Relaxed structures: SnGeS4

Shear strain was applied to SnGeS4 between [11-20] and [0001]. The strain is the decrease of the right angle between them, in hundredths of a radian. Only the atoms relaxed in the strained cells.

SnGeS4 (P-3m1), relaxed in vdW-DF-cx (SIESTA):
{"group": "P-3m1", "cell": {"a": 3.578, "c": 11.348}, "sites": [["Ge", "1a", 0, 0, 0], ["S", "2d", "1/3", "2/3", 0.1219], ["S", "2d", "1/3", "2/3", 0.6359], ["Sn", "1b", 0, 0, 0.5]]}

SnGeS4 (P-3m1), +1.12% shear strain between [11-20] and [0001], relaxed in rev-vdW-DF2 (VASP):
{"group": "P-1", "cell": {"a": 3.563, "b": 3.563, "c": 11.698, "alpha": 90.32, "beta": 90.32, "gamma": 120.0}, "sites": [["Ge", "1a", 0, 0, 0], ["S", "2i", 0.3366, 0.6698, 0.1169], ["S", "2i", 0.3374, 0.6707, 0.6304], ["Sn", "1b", 0, 0, 0.5]]}

SnGeS4 (P-3m1), +1.12% shear strain between [11-20] and [0001], relaxed in vdW-DF-cx (SIESTA):
{"group": "P-1", "cell": {"a": 3.577, "b": 3.577, "c": 11.352, "alpha": 90.32, "beta": 90.32, "gamma": 120.0}, "sites": [["Ge", "1a", 0, 0, 0], ["S", "2i", 0.3364, 0.6696, 0.1218], ["S", "2i", 0.3371, 0.6704, 0.6359], ["Sn", "1b", 0, 0, 0.5]]}

SnGeS4 (P-3m1), +2.25% shear strain between [11-20] and [0001], relaxed in rev-vdW-DF2 (VASP):
{"group": "P-1", "cell": {"a": 3.563, "b": 3.563, "c": 11.698, "alpha": 90.64, "beta": 90.64, "gamma": 120.0}, "sites": [["Ge", "1a", 0, 0, 0], ["S", "2i", 0.3399, 0.6731, 0.1169], ["S", "2i", 0.3415, 0.6747, 0.6304], ["Sn", "1b", 0, 0, 0.5]]}

SnGeS4 (P-3m1), +2.25% shear strain between [11-20] and [0001], relaxed in vdW-DF-cx (SIESTA):
{"group": "P-1", "cell": {"a": 3.577, "b": 3.577, "c": 11.352, "alpha": 90.64, "beta": 90.64, "gamma": 120.0}, "sites": [["Ge", "1a", 0, 0, 0], ["S", "2i", 0.3394, 0.6725, 0.1219], ["S", "2i", 0.341, 0.6743, 0.6359], ["Sn", "1b", 0, 0, 0.5]]}

SnGeS4 (P-3m1), +3.38% shear strain between [11-20] and [0001], relaxed in rev-vdW-DF2 (VASP):
{"group": "P-1", "cell": {"a": 3.563, "b": 3.563, "c": 11.699, "alpha": 90.97, "beta": 90.97, "gamma": 119.99}, "sites": [["Ge", "1a", 0, 0, 0], ["S", "2i", 0.3432, 0.6762, 0.117], ["S", "2i", 0.3456, 0.6787, 0.6304], ["Sn", "1b", 0, 0, 0.5]]}

SnGeS4 (P-3m1), +3.38% shear strain between [11-20] and [0001], relaxed in vdW-DF-cx (SIESTA):
{"group": "P-1", "cell": {"a": 3.577, "b": 3.577, "c": 11.353, "alpha": 90.97, "beta": 90.97, "gamma": 119.99}, "sites": [["Ge", "1a", 0, 0, 0], ["S", "2i", 0.3425, 0.6755, 0.1219], ["S", "2i", 0.3449, 0.678, 0.6359], ["Sn", "1b", 0, 0, 0.5]]}
